Orthorhombic Li2Sr4Mn3P6 from first principles

The starting structure is that of Li2Ba4Cd3P6 (Cmcm), with Cd replaced by Mn, and Ba replaced by Sr.

VASP relaxed the atoms and the lattice in PBE, with PBE PAW potentials (Li_sv, P, Mn_pv, Sr_sv), a 520 eV cutoff, Gaussian smearing of 0.1 eV and 6×6×2 k-points along the computed cell's own vectors. The spins are collinear and spin–orbit coupling is left out, so no moment has an orbital part. An atom's moment is the part within a sphere round it, so the atoms' moments needn't add up to the cell's. In a test, such moments on V to Ni lay typically 0.2 to 0.4 μB from measured ordered moments. In a test, a search of spin orders like the one below ended with antiparallel spins for three in four known antiferromagnets, and with parallel ones for seven in eight ferromagnets.

Computing times, on virtual CPUs of a shared Intel Xeon server
Method | k-points | Work | Runs | Total CPU time
PBE (VASP) | 6×6×2 | 1 cell of 30 atoms, relaxed | 7 | 17 h
A total includes any relaxation, mostly from another method's geometry, and further runs for band edges, spin states, other properties or references, whose cells and meshes can differ.

The PBE formation energy is against the pure elements, each relaxed by the same method, and has no fitted corrections. In a test on known compounds, such values lay typically 0.05 eV per atom from measured enthalpies, and over 0.18 in one case of ten. It doesn't show whether the crystal is stable against other compounds.

Net spin moment of the 30-atom cell: PBE gives 0.00 μB
Formation energy: PBE gives −0.771 eV/atom
Volume: PBE gives 21.21 Å³ per atom

In PBE the state given has antiparallel spins that cancel, and no gap or one of under 0.1 eV. Its spins started with sizes of 4 μB on Mn. The crystal was first relaxed from a start with parallel spins, and two other patterns of signs were then tried at that geometry. The lower lay 143 meV per atom of Mn below the first state, so it was relaxed in its turn and is the one given. The first had parallel spins, with a net moment of 28.17 μB for this cell. An order that wasn't tried may lie lower. The relaxation kept the symmetry of the atoms and their starting spins. Any distortions of under 0.02 Å were then averaged out.

The crystal is orthorhombic (Cmcm). Its 30-atom cell in extended XYZ format, in Å:
30
Lattice="-4.2552 0 0 -2.1276 9.4143 0 0 0 -15.8803" pbc="T T T"
Li -4.255 2.657 -3.97
Li -2.128 6.757 -11.91
Li -4.255 8.102 -3.97
Li -2.128 1.312 -11.91
P -4.255 3.994 -1.939
P -2.128 5.42 -13.941
P -4.255 3.994 -6.001
P -2.128 5.42 -9.879
P -4.255 8.258 -0.088
P -2.128 1.156 -15.792
P -4.255 8.258 -7.852
P -2.128 1.156 -8.028
P -2.128 1.272 -3.97
P -4.255 8.143 -11.91
P -2.128 6.911 -3.97
P -4.255 2.503 -11.91
Mn -2.128 2.734 -1.939
Mn -4.255 6.681 -13.941
Mn -2.128 2.734 -6.001
Mn -4.255 6.681 -9.879
Mn -4.255 5.392 -3.97
Mn -2.128 4.022 -11.91
Sr -4.255 0.209 -1.947
Sr -2.128 9.205 -13.933
Sr -4.255 0.209 -5.993
Sr -2.128 9.205 -9.887
Sr -4.255 3.323 -9.009
Sr -2.128 6.091 -6.872
Sr -4.255 3.323 -14.812
Sr -2.128 6.091 -1.068

Spin moments in μB, in the same order of atoms:
PBE: 0.00 0.00 0.00 0.00 0.01 −0.01 0.01 −0.01 0.00 0.00 0.00 0.00 0.02 −0.02 −0.01 0.01 3.86 −3.86 3.86 −3.86 −3.88 3.88 0.01 −0.01 0.01 −0.01 −0.01 0.01 −0.01 0.01